Relaxed structures: Ge5SiC2

In Ge5SiC2, every Ge atom was replaced by Sn or Pb. Each began in the structure of Ge5SiC2, and the atoms and the lattice relaxed within its symmetry.

Ge5SiC2 (R3m), relaxed in r2SCAN (our DFT code):
{"group": "R3m", "cell": {"a": 3.605, "c": 35.817}, "sites": [["C", "3a", 0, 0, 0.0561], ["C", "3a", 0, 0, 0.3174], ["Ge", "3a", 0, 0, 0.0008], ["Ge", "3a", 0, 0, 0.262], ["Ge", "3a", 0, 0, 0.5664], ["Ge", "3a", 0, 0, 0.7393], ["Ge", "3a", 0, 0, 0.8075], ["Si", "3a", 0, 0, 0.5005]]}

Ge5SiC2 (R3m), relaxed in SG4 (VASP):
{"group": "R3m", "cell": {"a": 3.563, "c": 35.9}, "sites": [["C", "3a", 0, 0, 0.682], ["C", "3a", 0, 0, 0.9441], ["Ge", "3a", 0, 0, 0.1933], ["Ge", "3a", 0, 0, 0.2612], ["Ge", "3a", 0, 0, 0.434], ["Ge", "3a", 0, 0, 0.7371], ["Ge", "3a", 0, 0, 0.9991], ["Si", "3a", 0, 0, 0.4993]]}

Ge5SiC2 (R3m), relaxed in BLYP (VASP):
{"group": "R3m", "cell": {"a": 3.736, "c": 36.822}, "sites": [["C", "3a", 0, 0, 0.6829], ["C", "3a", 0, 0, 0.9439], ["Ge", "3a", 0, 0, 0.1918], ["Ge", "3a", 0, 0, 0.2608], ["Ge", "3a", 0, 0, 0.4336], ["Ge", "3a", 0, 0, 0.738], ["Ge", "3a", 0, 0, 0.999], ["Si", "3a", 0, 0, 0.4998]]}

Ge5SiC2 (R3m), relaxed in r2SCAN+rVV10 (our DFT code):
{"group": "R3m", "cell": {"a": 3.591, "c": 35.765}, "sites": [["C", "3a", 0, 0, 0.0561], ["C", "3a", 0, 0, 0.3176], ["Ge", "3a", 0, 0, 0.0008], ["Ge", "3a", 0, 0, 0.2621], ["Ge", "3a", 0, 0, 0.5663], ["Ge", "3a", 0, 0, 0.7392], ["Ge", "3a", 0, 0, 0.8073], ["Si", "3a", 0, 0, 0.5005]]}

Ge5SiC2 (R3m), relaxed in HSE06 (our DFT code):
{"group": "R3m", "cell": {"a": 3.596, "c": 35.837}, "sites": [["C", "3a", 0, 0, 0.6825], ["C", "3a", 0, 0, 0.9441], ["Ge", "3a", 0, 0, 0.1926], ["Ge", "3a", 0, 0, 0.2608], ["Ge", "3a", 0, 0, 0.4335], ["Ge", "3a", 0, 0, 0.7379], ["Ge", "3a", 0, 0, 0.9993], ["Si", "3a", 0, 0, 0.4994]]}

Ge5SiC2 (R3m), relaxed in LDA (CP2K):
{"group": "R3m", "cell": {"a": 3.53, "c": 35.478}, "sites": [["C", "3a", 0, 0, 0.0558], ["C", "3a", 0, 0, 0.3175], ["Ge", "3a", 0, 0, 0.0008], ["Ge", "3a", 0, 0, 0.2623], ["Ge", "3a", 0, 0, 0.5664], ["Ge", "3a", 0, 0, 0.7393], ["Ge", "3a", 0, 0, 0.8071], ["Si", "3a", 0, 0, 0.5007]]}

Sn5SiC2 (R3m), unstable to distortion according to a learned potential, relaxed in PBEsol (our DFT code):
{"group": "R3m", "cell": {"a": 3.553, "c": 48.151}, "sites": [["C", "3a", 0, 0, 0.0549], ["C", "3a", 0, 0, 0.3276], ["Si", "3a", 0, 0, 0.4948], ["Sn", "3a", 0, 0, 0.0088], ["Sn", "3a", 0, 0, 0.2813], ["Sn", "3a", 0, 0, 0.5502], ["Sn", "3a", 0, 0, 0.7365], ["Sn", "3a", 0, 0, 0.7959]]}

Sn5SiC2 (R3m), unstable to distortion according to a learned potential, relaxed in SG4 (VASP):
{"group": "R3m", "cell": {"a": 3.532, "c": 47.796}, "sites": [["C", "3a", 0, 0, 0.0545], ["C", "3a", 0, 0, 0.3269], ["Si", "3a", 0, 0, 0.496], ["Sn", "3a", 0, 0, 0.0082], ["Sn", "3a", 0, 0, 0.2803], ["Sn", "3a", 0, 0, 0.5518], ["Sn", "3a", 0, 0, 0.7362], ["Sn", "3a", 0, 0, 0.7961]]}

Sn5SiC2 (R3m), unstable to distortion according to a learned potential, relaxed in r2SCAN+rVV10 (our DFT code):
{"group": "R3m", "cell": {"a": 3.568, "c": 48.671}, "sites": [["C", "3a", 0, 0, 0.0554], ["C", "3a", 0, 0, 0.3288], ["Si", "3a", 0, 0, 0.4933], ["Sn", "3a", 0, 0, 0.0096], ["Sn", "3a", 0, 0, 0.2829], ["Sn", "3a", 0, 0, 0.5479], ["Sn", "3a", 0, 0, 0.7366], ["Sn", "3a", 0, 0, 0.7954]]}

Sn5SiC2 (R3m), unstable to distortion according to a learned potential, relaxed in HSE06 (our DFT code):
{"group": "R3m", "cell": {"a": 3.566, "c": 48.017}, "sites": [["C", "3a", 0, 0, 0.6722], ["C", "3a", 0, 0, 0.9449], ["Si", "3a", 0, 0, 0.5056], ["Sn", "3a", 0, 0, 0.204], ["Sn", "3a", 0, 0, 0.2636], ["Sn", "3a", 0, 0, 0.4496], ["Sn", "3a", 0, 0, 0.7187], ["Sn", "3a", 0, 0, 0.9912]]}

Pb5SiC2 (R3m), unstable to distortion according to a learned potential, relaxed in PBEsol (our DFT code):
{"group": "R3m", "cell": {"a": 3.688, "c": 50.406}, "sites": [["C", "3a", 0, 0, 0.0545], ["C", "3a", 0, 0, 0.3262], ["Pb", "3a", 0, 0, 0.008], ["Pb", "3a", 0, 0, 0.28], ["Pb", "3a", 0, 0, 0.5512], ["Pb", "3a", 0, 0, 0.7364], ["Pb", "3a", 0, 0, 0.7971], ["Si", "3a", 0, 0, 0.4967]]}

Pb5SiC2 (R3m), unstable to distortion according to a learned potential, relaxed in SG4 (VASP):
{"group": "R3m", "cell": {"a": 3.67, "c": 50.315}, "sites": [["C", "3a", 0, 0, 0.674], ["C", "3a", 0, 0, 0.9457], ["Pb", "3a", 0, 0, 0.203], ["Pb", "3a", 0, 0, 0.2638], ["Pb", "3a", 0, 0, 0.4483], ["Pb", "3a", 0, 0, 0.7203], ["Pb", "3a", 0, 0, 0.9922], ["Si", "3a", 0, 0, 0.5027]]}

Pb5SiC2 (R3m), unstable to distortion according to a learned potential, relaxed in BLYP (VASP):
{"group": "R3m", "cell": {"a": 3.889, "c": 56.434}, "sites": [["C", "3a", 0, 0, 0.6682], ["C", "3a", 0, 0, 0.9437], ["Pb", "3a", 0, 0, 0.2059], ["Pb", "3a", 0, 0, 0.2631], ["Pb", "3a", 0, 0, 0.4609], ["Pb", "3a", 0, 0, 0.7104], ["Pb", "3a", 0, 0, 0.9873], ["Si", "3a", 0, 0, 0.5105]]}

Pb5SiC2 (R3m), unstable to distortion according to a learned potential, relaxed in r2SCAN+rVV10 (our DFT code):
{"group": "R3m", "cell": {"a": 3.711, "c": 50.547}, "sites": [["C", "3a", 0, 0, 0.0551], ["C", "3a", 0, 0, 0.3271], ["Pb", "3a", 0, 0, 0.0087], ["Pb", "3a", 0, 0, 0.281], ["Pb", "3a", 0, 0, 0.5491], ["Pb", "3a", 0, 0, 0.7369], ["Pb", "3a", 0, 0, 0.797], ["Si", "3a", 0, 0, 0.495]]}

Pb5SiC2 (R3m), unstable to distortion according to a learned potential, relaxed in HSE06 (our DFT code):
{"group": "R3m", "cell": {"a": 3.706, "c": 50.438}, "sites": [["C", "3a", 0, 0, 0.055], ["C", "3a", 0, 0, 0.3272], ["Pb", "3a", 0, 0, 0.0085], ["Pb", "3a", 0, 0, 0.2809], ["Pb", "3a", 0, 0, 0.5501], ["Pb", "3a", 0, 0, 0.7364], ["Pb", "3a", 0, 0, 0.7967], ["Si", "3a", 0, 0, 0.4953]]}

Pb5SiC2 (R3m), unstable to distortion according to a learned potential, relaxed in LDA (CP2K):
{"group": "R3m", "cell": {"a": 3.62, "c": 49.15}, "sites": [["C", "3a", 0, 0, 0.6727], ["C", "3a", 0, 0, 0.9449], ["Pb", "3a", 0, 0, 0.2035], ["Pb", "3a", 0, 0, 0.2633], ["Pb", "3a", 0, 0, 0.4502], ["Pb", "3a", 0, 0, 0.7192], ["Pb", "3a", 0, 0, 0.9914], ["Si", "3a", 0, 0, 0.5048]]}
